TiMo2SSe5 (P3m1)

This crystal was derived from TiPt2SSe5 (P3m1; itself made from PtSe2 by substitution) by replacing Pt by Mo.

Method
Structure relaxed by r2SCAN+rVV10 in the program VASP. Also run on that structure: the hybrid HSE06 (VASP). Relaxed separately: rev-vdW-DF2 (VASP).

Computing times, on virtual CPUs of a shared Intel Xeon server
Method | k-points | One run
r2SCAN+rVV10 (VASP) | 10×10×2 | not given
rev-vdW-DF2 (VASP) | 10×10×2 | not given
rSCAN (GPAW) | 10×10×2 | 5.7 min on 2 CPUs
SCAN+rVV10 (VASP) | 10×10×2 | not given
HSE12s (VASP) | 6×6×1 | not given
HSE06 (VASP) | 10×10×2 | not given
PBEsol+DMFT (w2dynamics) | 12×12×2 | not given
One run is the wall time to compute the 9-atom cell from scratch, at fixed geometry with those k-points, plus any analysis of its bands, orbitals and charges, which differs between methods. HSE06 (VASP) takes its exact exchange from every second k-point along each axis. DMFT's k-points and times are for primitive cells, which can have fewer atoms, and one run covers its bands and all the iterations of its loop.

The cell's proportions changed by 26% as it relaxed. A machine-learned potential finds that this structure, once disturbed, distorts and gains at least 85 meV per atom. The formation energy's elemental references include the S8 molecule. HSE06 tends to make a metal's bands too wide and its moments too large, so a GGA is often nearer to measurement. The density of states is a broadened average over interpolated bands, and can be 20% or more from the value at the Fermi level itself.

Structure
The crystal is trigonal (P3m1). Its primitive cell in POSCAR format:
TiMo2SSe5
1.0
1.6947 -2.9353 0
1.6947 2.9353 0
0 0 18.57
S Ti Se Mo
1 1 5 2
Direct
0 0 0.5798
0.3333 0.6667 0.3381
0 0 0.2525
0.6667 0.3333 0.0892
0.6667 0.3333 0.4234
0 0 0.9124
0.6667 0.3333 0.7467
0.3333 0.6667 0.0008
0.3333 0.6667 0.6572

Properties
Method | Formation energy (eV/atom) | Volume per atom (Å³) | Density of states at E_F (states/eV per atom)
r2SCAN+rVV10 | −0.786 | 20.53 | 0.43
HSE06 | n/a | n/a | 0.25
rev-vdW-DF2 | −0.717 | 20.10 | 0.48

It has no band gap in r2SCAN+rVV10, and the states at the Fermi level are mainly Mo d and Se p. It has none in HSE06 either. With 14×14×3 k-points in place of 10×10×2, r2SCAN+rVV10 gives a density of states at E_F of 0.39 states/eV per atom. The tight-binding model GFN1-xTB has no result, as it relaxes the crystal to another structure. Dynamical mean-field theory (PBEsol+DMFT in w2dynamics; U = 3.2 eV and J = 0.53 eV on Mo d; U = 3.7 eV and J = 0.57 eV on Ti d; a static U of 3 eV on S p and 3 eV on Se p) describes the paramagnet at 600 K. Such results depend on U and J, and some true Mott insulators stay metals. The paramagnet is a Fermi liquid. It has a mass enhancement of 1.1 and no large unscreened d moment.